Computed properties of NaSrSn2O6 (Cmmm)

NaSrSn2O6 was derived from NaSrNb2O6 (Cmmm) by replacing Nb by Sn.

Method
Structure relaxed by r2SCAN in the program VASP. Relaxed separately: LDA (VASP) and the machine-learned potential MACE-MPA-0.

Computing times, on virtual CPUs of a shared server
Method | k-points | One run
r2SCAN (VASP) | 5×5×7 | 4.3 min on 2 CPUs
LDA (VASP) | 5×5×7 | 2.2 min on 1 CPU
MACE-MPA-0 | n/a | under 1 s on 1 CPU
One run is the wall time to compute the 10-atom cell from scratch, at fixed geometry with those k-points, plus any analysis of its bands, orbitals and charges, which differs between methods.

A machine-learned potential finds that this structure, once disturbed, distorts and gains at least 14 meV per atom. The density of states is a broadened average over interpolated bands, and can be 20% or more from the value at the Fermi level itself.

Properties
Formation energy (eV/atom): r2SCAN gives −1.976, LDA gives −2.110, MACE-MPA-0 gives −1.900
Volume per atom (Å³): r2SCAN gives 13.14, LDA gives 12.75, MACE-MPA-0 gives 13.51
Bulk modulus (GPa): MACE-MPA-0 gives 105
Density of states at E_F (states/eV per atom): r2SCAN gives 0.58, LDA gives 0.62

It has no band gap in r2SCAN, and the states at the Fermi level are mainly O p.

Stability
At 0 K, MACE-MPA-0 finds it unstable, with imaginary vibration at the zone centre (down to 37i cm⁻¹).

Structure
The crystal is orthorhombic (Cmmm). Its primitive cell in JSON:
{"lattice_angstrom": [[3.9759, -4.0346, 0.0], [3.9759, 4.0346, 0.0], [0.0, 0.0, 4.0961]], "species": ["O", "O", "O", "O", "O", "O", "Na", "Sr", "Sn", "Sn"], "fractional": [[0.1953, 0.8047, 0.0], [0.8047, 0.1953, 0.0], [0.7053, 0.7053, 0.0], [0.2947, 0.2947, 0.0], [0.5, 0.0, 0.5], [0.0, 0.5, 0.5], [0.5, 0.5, 0.5], [0.0, 0.0, 0.5], [0.5, 0.0, 0.0], [0.0, 0.5, 0.0]]}